Eu2MgTi3O9 (Fmm2)

The starting structure is that of Sr2CaTi3O9 (Fmm2), with Sr replaced by Eu, and Ca replaced by Mg.

Method
VASP relaxed the atoms and the lattice in PBE+U, with PBE PAW potentials (O, Mg, Ti_pv, Eu), a 520 eV cutoff, Gaussian smearing of 0.05 eV, U = 6 eV on Eu f and 4×4×4 k-points along the computed cell's own vectors. The spins are collinear and spin–orbit coupling is left out, so no moment has an orbital part. An atom's moment is the part within a sphere round it, so the atoms' moments needn't add up to the cell's. In a test, a search of spin orders like the one below ended with antiparallel spins for three in four known antiferromagnets, and with parallel ones for seven in eight ferromagnets.

Computing times, on virtual CPUs of a shared server
Method | k-points | Work | Runs | Total CPU time
PBE+U (VASP) | 4×4×4 | 1 cell of 30 atoms, relaxed | 6 | 49 h
A total includes any relaxation, mostly from another method's geometry, and further runs for band edges, spin states, other properties or references, whose cells and meshes can differ.

A machine-learned potential finds that the relaxed structure, once disturbed, distorts and gains about 13 meV per atom or more. The PBE+U formation energy is against the pure elements, each relaxed by the same method. It includes the fitted corrections of Wang et al. (2021) that the Materials Project uses: −0.687 eV for each O. In a test on known compounds, such values lay typically 0.05 eV per atom from measured enthalpies, and over 0.18 in one case of ten. It doesn't show whether the crystal is stable against other compounds.

Results
Net spin moment of the 30-atom cell: PBE+U gives 14.00 μB
Formation energy: PBE+U gives −3.402 eV/atom
Volume: PBE+U gives 11.60 Å³ per atom

In PBE+U the state given has antiparallel spins that don't cancel, and a gap at the computed k-points. Its spins started with sizes of 7 μB on Eu. The crystal was first relaxed from a start with parallel spins, and two other patterns of signs were then tried at that geometry. The lower lay 4 meV per atom of Eu below the first state, so it was relaxed in its turn and is the one given. The first had parallel spins, with a net moment of 28.00 μB for this cell. So small a difference leaves the true order open. The relaxation kept the symmetry of the atoms and their starting spins. Any distortions of under 0.02 Å were then averaged out.

Structure
The crystal is orthorhombic (Fmm2). Its 30-atom cell in POSCAR format:
Eu2MgTi3O9
1.0
-3.8534 0 -3.8776
3.8534 0 -3.8776
-3.8534 -11.6453 0
O Mg Ti Eu
18 2 6 4
Direct
0.7919 0.2115 0
0.1746 0.8828 0.3362
0.5108 0.5466 0.6638
0.8828 0.1746 0.6638
0.2115 0.7919 0
0.5466 0.5108 0.3362
0.0489 0.8388 0.7899
0.458 0.5984 0.1403
0.7394 0.196 0.4566
0.5984 0.458 0.8597
0.8388 0.0489 0.2101
0.196 0.7394 0.5434
0.3756 0.1238 0.1688
0.7474 0.7474 0.5
0.1238 0.3756 0.8312
0.2474 0.2474 0.5
0.5444 0.9551 0.8312
0.9551 0.5444 0.1688
0.5728 0.9082 0.3354
0.9082 0.5728 0.6646
0.8385 0.1694 0.8286
0.1694 0.8385 0.1714
0.4951 0.4951 0.5
0.6672 0.3408 0.1714
0.9951 0.9951 0.5
0.3408 0.6672 0.8286
0.2686 0.2686 0
0.0759 0.4147 0.3388
0.4147 0.0759 0.6612
0.7622 0.7622 0

Spin moments in μB, in the same order of atoms:
PBE+U: 0.00 −0.01 −0.01 −0.01 0.00 −0.01 −0.01 0.00 −0.01 0.00 −0.01 −0.01 0.00 −0.01 0.00 −0.01 0.00 0.00 0.00 0.00 0.03 0.03 0.06 0.03 0.06 0.03 −6.60 6.63 6.63 6.62